Relaxed structures: BeO

A uniaxial stress strained BeO along [1-100]. Positive strain is tensile. The atoms and the rest of the lattice relaxed, so that the only stress is the imposed one.

BeO (P63mc), relaxed in MS1 (VASP):
{"group": "P6_3mc", "cell": {"a": 2.695, "c": 4.38}, "sites": [["Be", "2b", "1/3", "2/3", 0.0002], ["O", "2b", "1/3", "2/3", 0.3778]]}

BeO (P63mc), relaxed in r2SCAN+rVV10 (VASP):
{"group": "P6_3mc", "cell": {"a": 2.691, "c": 4.37}, "sites": [["Be", "2b", "1/3", "2/3", 0.0001], ["O", "2b", "1/3", "2/3", 0.3779]]}

BeO (P63mc), -1.2% uniaxial strain along [1-100], relaxed in HSE06 (VASP):
{"group": "Cmc2_1", "cell": {"a": 2.696, "b": 4.6, "c": 4.37}, "sites": [["Be", "4a", 0, 0.3332, 0.9996], ["O", "4a", 0, 0.3321, 0.6224]]}

BeO (P63mc), -1.2% uniaxial strain along [1-100], relaxed in PBEsol (VASP):
{"group": "Cmc2_1", "cell": {"a": 2.705, "b": 4.613, "c": 4.385}, "sites": [["Be", "4a", 0, 0.3331, 0.9995], ["O", "4a", 0, 0.332, 0.6225]]}

BeO (P63mc), -1.2% uniaxial strain along [1-100], relaxed in r2SCAN (VASP):
{"group": "Cmc2_1", "cell": {"a": 2.703, "b": 4.611, "c": 4.382}, "sites": [["Be", "4a", 0, 0.3332, 0.9997], ["O", "4a", 0, 0.3321, 0.6223]]}

BeO (P63mc), -1.2% uniaxial strain along [1-100], relaxed in MS1 (VASP):
{"group": "Cmc2_1", "cell": {"a": 2.704, "b": 4.612, "c": 4.387}, "sites": [["Be", "4a", 0, 0.3332, 0.9996], ["O", "4a", 0, 0.3321, 0.6224]]}

BeO (P63mc), -1.2% uniaxial strain along [1-100], relaxed in r2SCAN+rVV10 (VASP):
{"group": "Cmc2_1", "cell": {"a": 2.699, "b": 4.605, "c": 4.377}, "sites": [["Be", "4a", 0, 0.3332, 0.9996], ["O", "4a", 0, 0.3321, 0.6224]]}

BeO (P63mc), -2.4% uniaxial strain along [1-100], relaxed in HSE06 (VASP):
{"group": "Cmc2_1", "cell": {"a": 2.706, "b": 4.544, "c": 4.376}, "sites": [["Be", "4a", 0, 0.3329, 0.9993], ["O", "4a", 0, 0.3307, 0.6227]]}

BeO (P63mc), -2.4% uniaxial strain along [1-100], relaxed in PBEsol (VASP):
{"group": "Cmc2_1", "cell": {"a": 2.715, "b": 4.557, "c": 4.391}, "sites": [["Be", "4a", 0, 0.3328, 0.9992], ["O", "4a", 0, 0.3306, 0.6228]]}

BeO (P63mc), -2.4% uniaxial strain along [1-100], relaxed in r2SCAN (VASP):
{"group": "Cmc2_1", "cell": {"a": 2.712, "b": 4.555, "c": 4.388}, "sites": [["Be", "4a", 0, 0.333, 0.9994], ["O", "4a", 0, 0.3307, 0.6226]]}

BeO (P63mc), -2.4% uniaxial strain along [1-100], relaxed in MS1 (VASP):
{"group": "Cmc2_1", "cell": {"a": 2.713, "b": 4.556, "c": 4.392}, "sites": [["Be", "4a", 0, 0.333, 0.9993], ["O", "4a", 0, 0.3307, 0.6227]]}

BeO (P63mc), -2.4% uniaxial strain along [1-100], relaxed in r2SCAN+rVV10 (VASP):
{"group": "Cmc2_1", "cell": {"a": 2.709, "b": 4.549, "c": 4.383}, "sites": [["Be", "4a", 0, 0.333, 0.9994], ["O", "4a", 0, 0.3307, 0.6226]]}

BeO (P63mc), -3.6% uniaxial strain along [1-100], relaxed in HSE06 (VASP):
{"group": "Cmc2_1", "cell": {"a": 2.716, "b": 4.488, "c": 4.381}, "sites": [["Be", "4a", 0, 0.3326, 0.999], ["O", "4a", 0, 0.3292, 0.623]]}

BeO (P63mc), -3.6% uniaxial strain along [1-100], relaxed in PBEsol (VASP):
{"group": "Cmc2_1", "cell": {"a": 2.726, "b": 4.501, "c": 4.397}, "sites": [["Be", "4a", 0, 0.3325, 0.9989], ["O", "4a", 0, 0.329, 0.6231]]}

BeO (P63mc), -3.6% uniaxial strain along [1-100], relaxed in r2SCAN (VASP):
{"group": "Cmc2_1", "cell": {"a": 2.723, "b": 4.499, "c": 4.394}, "sites": [["Be", "4a", 0, 0.3327, 0.9991], ["O", "4a", 0, 0.3292, 0.6229]]}

BeO (P63mc), -3.6% uniaxial strain along [1-100], relaxed in MS1 (VASP):
{"group": "Cmc2_1", "cell": {"a": 2.724, "b": 4.5, "c": 4.397}, "sites": [["Be", "4a", 0, 0.3327, 0.999], ["O", "4a", 0, 0.3292, 0.623]]}

BeO (P63mc), -3.6% uniaxial strain along [1-100], relaxed in r2SCAN+rVV10 (VASP):
{"group": "Cmc2_1", "cell": {"a": 2.72, "b": 4.493, "c": 4.388}, "sites": [["Be", "4a", 0, 0.3327, 0.9991], ["O", "4a", 0, 0.3291, 0.6229]]}

BeO (P63mc), -3.6% uniaxial strain along [1-100], other dimensions held, relaxed in HSE06 (VASP):
{"group": "Cmc2_1", "cell": {"a": 2.688, "b": 4.488, "c": 4.363}, "sites": [["Be", "4a", 0, 0.3327, 0.9989], ["O", "4a", 0, 0.33, 0.6231]]}

BeO (P63mc), -3.6% uniaxial strain along [1-100], other dimensions held, relaxed in PBEsol (VASP):
{"group": "Cmc2_1", "cell": {"a": 2.696, "b": 4.501, "c": 4.378}, "sites": [["Be", "4a", 0, 0.3326, 0.9987], ["O", "4a", 0, 0.3299, 0.6233]]}

BeO (P63mc), -3.6% uniaxial strain along [1-100], other dimensions held, relaxed in r2SCAN (VASP):
{"group": "Cmc2_1", "cell": {"a": 2.694, "b": 4.499, "c": 4.376}, "sites": [["Be", "4a", 0, 0.3328, 0.999], ["O", "4a", 0, 0.3301, 0.623]]}

BeO (P63mc), -3.6% uniaxial strain along [1-100], other dimensions held, relaxed in MS1 (VASP):
{"group": "Cmc2_1", "cell": {"a": 2.695, "b": 4.5, "c": 4.38}, "sites": [["Be", "4a", 0, 0.3328, 0.9989], ["O", "4a", 0, 0.3301, 0.6231]]}

BeO (P63mc), -3.6% uniaxial strain along [1-100], other dimensions held, relaxed in r2SCAN+rVV10 (VASP):
{"group": "Cmc2_1", "cell": {"a": 2.691, "b": 4.493, "c": 4.37}, "sites": [["Be", "4a", 0, 0.3328, 0.9989], ["O", "4a", 0, 0.33, 0.6231]]}
